Relaxed structures: Y2ScAlN4

In Y2ScAlN4, every Y atom was replaced by Ga, In or La. Each began in the structure of Y2ScAlN4, and the atoms and the lattice relaxed within its symmetry.

In2ScAlN4 (R3m), held on the lattice of Y2ScAlN4, relaxed in PBEsol (VASP):
{"group": "R3m", "cell": {"a": 3.25, "c": 31.523}, "sites": [["Al", "3a", 0, 0, 0.2515], ["In", "3a", 0, 0, 0.5032], ["In", "3a", 0, 0, 0.7479], ["N", "3a", 0, 0, 0.1259], ["N", "3a", 0, 0, 0.3703], ["N", "3a", 0, 0, 0.6218], ["N", "3a", 0, 0, 0.8831], ["Sc", "3a", 0, 0, 0.9963]]}
